Relaxed structures: GaAlN2

Superlattices of GaAlN2 and InAlN2 were built with (001) interfaces. Each has n planes of Ga and then n of In, and n was varied. Indices refer to the conventional cell of the ordered crystal (Pmc21). On the hexagonal axes of the simpler crystal in which Al and Ga aren't told apart, (001) is of the type {0001}. Each stands free: its atoms and lattice relaxed, so the two kinds of layer share one in-plane lattice. The two pure crystals are given unstrained, in the same structure.

InGaAl2N4 (Pm), 1 + 1 superlattice, relaxed in PBEsol (VASP):
{"group": "Pm", "cell": {"a": 5.241, "b": 3.221, "c": 5.61, "beta": 90.35}, "sites": [["Al", "1a", 0.0013, 0, 0.6604], ["Al", "1a", 0.4955, 0, 0.3342], ["Ga", "1b", 0.9988, 0.5, 0.1746], ["In", "1b", 0.4998, 0.5, 0.8337], ["N", "1a", 0.3561, 0, 0.6362], ["N", "1a", 0.8629, 0, 0.3392], ["N", "1b", 0.3744, 0.5, 0.1926], ["N", "1b", 0.9111, 0.5, 0.829]]}

InGaAl2N4 (Pm), 2 + 2 superlattice, relaxed in PBEsol (VASP):
{"group": "Pm", "cell": {"a": 5.593, "b": 3.223, "c": 10.5, "beta": 90.11}, "sites": [["Al", "1a", 0.3321, 0, 0.0072], ["Al", "1a", 0.3392, 0, 0.4901], ["Al", "1a", 0.6631, 0, 0.7557], ["Al", "1a", 0.6639, 0, 0.2431], ["Ga", "1b", 0.169, 0.5, 0.2467], ["Ga", "1b", 0.8277, 0.5, 0.0023], ["In", "1b", 0.1771, 0.5, 0.7524], ["In", "1b", 0.8287, 0.5, 0.4992], ["N", "1a", 0.3384, 0, 0.1864], ["N", "1a", 0.3663, 0, 0.6712], ["N", "1a", 0.6429, 0, 0.42], ["N", "1a", 0.6534, 0, 0.9396], ["N", "1b", 0.1717, 0.5, 0.957], ["N", "1b", 0.1892, 0.5, 0.4348], ["N", "1b", 0.8102, 0.5, 0.7043], ["N", "1b", 0.8269, 0.5, 0.19]]}
